Relaxed structures: VCrMnSi

Films of VCrMnSi with (110) faces were cut to different thicknesses. Each has the bulk's composition, and bare surfaces. The in-plane lattice was held at the bulk's, and all atoms relaxed.

The (110) surface of VCrMnSi (F-43m), 4.0 Å film, spin-polarized, relaxed in r2SCAN (VASP) (doubtful):
8
Lattice="5.7296 0 0 0 4.0515 0 0 0 15.0052" pbc="T T F"
Si 0.024 2.026 6.348
V 2.838 2.026 6.376
Cr 4.377 0 6.5
Mn 1.356 0 6.553
Cr 1.512 2.026 8.506
Mn 4.221 2.026 8.452
V 5.703 0 8.629
Si 2.889 0 8.657

The (110) surface of VCrMnSi (F-43m), 4.0 Å film, spin-polarized, relaxed in PBEsol (VASP) (doubtful):
8
Lattice="5.6716 0 0 0 4.0104 0 0 0 15.0052" pbc="T T F"
Si 0.057 2.005 6.41
Cr 4.338 0 6.533
V 2.768 2.005 6.506
Mn 1.346 0 6.657
Mn 4.182 2.005 8.348
V 5.603 0 8.5
Cr 1.502 2.005 8.472
Si 2.892 0 8.596

The (110) surface of VCrMnSi (F-43m), 6.0 Å film, spin-polarized, relaxed in r2SCAN (VASP) (doubtful):
12
Lattice="5.7296 0 0 0 4.0515 0 0 0 17.0104" pbc="T T F"
Cr 4.34 0 6.399
Si 0.012 2.026 6.384
Mn 1.404 0 6.471
V 2.846 2.026 6.452
Si 2.886 0 8.505
V 5.706 0 8.505
Cr 1.437 2.026 8.505
Mn 4.28 2.026 8.505
Mn 1.404 0 10.539
Cr 4.34 0 10.611
Si 0.012 2.026 10.626
V 2.846 2.026 10.558

The (110) surface of VCrMnSi (F-43m), 6.0 Å film, spin-polarized, relaxed in PBEsol (VASP) (doubtful):
12
Lattice="5.6716 0 0 0 4.0104 0 0 0 17.0104" pbc="T T F"
Cr 4.285 0 6.486
Si 0.029 2.005 6.454
Mn 1.387 0 6.594
V 2.794 2.005 6.552
Si 2.875 0 8.505
V 5.641 0 8.505
Cr 1.446 2.005 8.505
Mn 4.241 2.005 8.505
Mn 1.387 0 10.417
Cr 4.285 0 10.525
V 2.794 2.005 10.458
Si 0.029 2.005 10.556

The (110) surface of VCrMnSi (F-43m), 8.0 Å film, spin-polarized, relaxed in r2SCAN (VASP) (doubtful):
16
Lattice="5.7296 0 0 0 4.0515 0 0 0 19.0156" pbc="T T F"
Cr 4.329 0 6.406
Si 0.014 2.026 6.436
Mn 1.418 0 6.473
V 2.84 2.026 6.465
Si 2.878 0 8.483
V 5.712 0 8.485
Cr 1.436 2.026 8.506
Mn 4.291 2.026 8.501
Mn 1.426 0 10.514
Cr 4.301 0 10.51
Si 0.013 2.026 10.533
V 2.847 2.026 10.531
Mn 4.283 2.026 12.542
Si 2.879 0 12.58
V 5.705 0 12.551
Cr 1.464 2.026 12.61

The (110) surface of VCrMnSi (F-43m), 8.0 Å film, spin-polarized, relaxed in PBEsol (VASP) (doubtful):
16
Lattice="5.6716 0 0 0 4.0104 0 0 0 19.0156" pbc="T T F"
Si 0.031 2.005 6.442
Cr 4.281 0 6.485
Mn 1.379 0 6.623
V 2.771 2.005 6.553
Si 2.863 0 8.532
V 5.658 0 8.518
Cr 1.448 2.005 8.483
Mn 4.256 2.005 8.48
Mn 1.42 0 10.535
Cr 4.284 0 10.533
Si 0.027 2.005 10.483
V 2.822 2.005 10.497
Mn 4.214 2.005 12.393
V 5.606 0 12.463
Cr 1.445 2.005 12.53
Si 2.867 0 12.573
